Tetragonal Rb2GeCl5Br from first principles

The starting structure is a calculated one from the Alexandria database (agm005167502).

Method
HSE06: hybrid DFT (our DFT code), gave the structure
r2SCAN: meta-GGA DFT (our DFT code), relaxed for itself
PBEsol+SOC: plane-wave DFT (VASP), at the HSE06 geometry
PET-OMAD-S: machine-learned potential, relaxed for itself

Computing times, on virtual CPUs of a shared AMD EPYC server
Method | k-points | One run
HSE06 (our DFT code) | 5×5×5 | 77 s on 4 CPUs
r2SCAN (our DFT code) | 5×5×5 | 66 s on 1 CPU
PBEsol+SOC (VASP) | 5×5×5 | not given
LAK (VASP) | 5×5×5 | not given
MVS (VASP) | 5×5×5 | not given
B3PW91 (VASP) | 3×3×3 | not given
PET-OMAD-S | n/a | under 1 s on 1 CPU
One run is the wall time to compute the 9-atom cell from scratch, at fixed geometry with those k-points, plus any analysis of its bands, orbitals and charges, which differs between methods. Semilocal runs correct the energies, forces and stresses of B3PW91 (VASP) for a coarse k-mesh, and a single run's time leaves them out.

The formation energy's elemental references include the Br2 molecule.

Structure
The crystal is tetragonal (I4mm). Its primitive cell in extended XYZ format, in Å:
9
Lattice="-3.6308 3.6308 5.1109 3.6308 -3.6308 5.1109 3.6308 3.6308 -5.1109" pbc="T T T"
Cl 0 0 9.979
Cl -1.63 1.63 7.673
Cl 1.63 1.63 7.673
Cl 1.63 -1.63 7.673
Cl 2 2 2.562
Ge 0 0 7.681
Br 0 0 5.203
Rb 3.631 0 5.107
Rb 0 3.631 5.107

Ge has 1 Br at 2.48 and 5 Cl at 2.30 to 2.31 Å.

Stability
At 0 K, HSE06 finds no imaginary vibration at the zone centre.

Properties
Band gap (eV): HSE06 gives 3.08, r2SCAN gives 2.04, PBEsol+SOC gives 1.74
Formation energy (eV/atom): HSE06 gives −1.444, r2SCAN gives −1.584, PET-OMAD-S gives −1.409
Volume per atom (Å³): HSE06 gives 29.94, r2SCAN gives 28.59, PET-OMAD-S gives 27.81
Bulk modulus (GPa): PET-OMAD-S gives 13
Harmonic-mean electron mass (m_e): r2SCAN gives 0.519
Shear modulus (GPa): PET-OMAD-S gives 7
Debye temperature from elasticity (K): PET-OMAD-S gives 163

In HSE06 the gap is direct.